Relaxed structures: PdNiGeSi

The outermost plane of Ge on both faces of a (010) film of PdNiGeSi was replaced by Sn, Ta or Pt. The film has 16 atoms in its cell. They relaxed, at the in-plane lattice that an earlier step gave it.

A (010) film of PdNiGeSi, about 12 Å thick (on the ordered crystal's own axes), relaxed in PBE (VASP):
16
Lattice="6.0319 0 0 0 3.36 0 0 0 23.8013" pbc="T T F"
Ge 2.744 1.68 6.586
Pd 1.072 0 7.671
Ni 4.802 1.68 7.827
Si 3.439 0 8.591
Si 0.507 1.68 9.405
Ni 1.848 0 10.431
Pd 4.089 1.68 10.389
Ge 5.627 0 11.474
Ge 2.611 1.68 12.328
Pd 1.073 0 13.412
Ni 4.864 1.68 13.37
Si 3.523 0 14.396
Si 0.423 1.68 15.21
Ni 1.786 0 15.974
Pd 4.088 1.68 16.13
Ge 5.76 0 17.216

A (010) film of PdNiGeSi, about 12 Å thick (on the ordered crystal's own axes), with Sn for the outermost Ge, relaxed in PBE (VASP):
16
Lattice="6.0319 0 0 0 3.36 0 0 0 23.6299" pbc="T T F"
Sn 2.713 1.68 6.146
Pd 1.014 0 7.621
Ni 4.81 1.68 7.746
Si 3.431 0 8.485
Si 0.528 1.68 9.327
Pd 4.117 1.68 10.303
Ni 1.87 0 10.355
Ge 5.644 0 11.398
Ge 2.628 1.68 12.232
Pd 1.101 0 13.327
Ni 4.886 1.68 13.275
Si 3.544 0 14.303
Si 0.415 1.68 15.145
Ni 1.794 0 15.884
Pd 4.03 1.68 16.009
Sn 5.729 0 17.484

A (010) film of PdNiGeSi, about 12 Å thick (on the ordered crystal's own axes), with Ta for the outermost Ge, spin-polarized, relaxed in PBE (VASP):
16
Lattice="6.0319 0 0 0 3.36 0 0 0 23.6299" pbc="T T F"
Ta 2.763 1.68 6.405
Pd 1.09 0 7.576
Ni 4.828 1.68 7.661
Si 3.448 0 8.448
Si 0.474 1.68 9.398
Pd 4.087 1.68 10.243
Ni 1.833 0 10.315
Ge 5.605 0 11.43
Ge 2.589 1.68 12.2
Ni 4.849 1.68 13.315
Pd 1.071 0 13.387
Si 3.49 0 14.232
Si 0.432 1.68 15.182
Ni 1.812 0 15.969
Pd 4.106 1.68 16.054
Ta 5.779 0 17.225

A (010) film of PdNiGeSi, about 12 Å thick (on the ordered crystal's own axes), with Pt for the outermost Ge, relaxed in PBE (VASP):
16
Lattice="6.0319 0 0 0 3.36 0 0 0 23.6299" pbc="T T F"
Pt 2.801 1.68 6.633
Pd 0.982 0 7.753
Ni 4.986 1.68 7.786
Si 3.414 0 8.272
Si 0.486 1.68 9.435
Pd 4.061 1.68 10.254
Ni 1.838 0 10.356
Ge 5.56 0 11.437
Ge 2.544 1.68 12.193
Ni 4.854 1.68 13.274
Pd 1.045 0 13.376
Si 3.502 0 14.195
Si 0.398 1.68 15.358
Ni 1.97 0 15.844
Pd 3.998 1.68 15.877
Pt 5.817 0 16.997
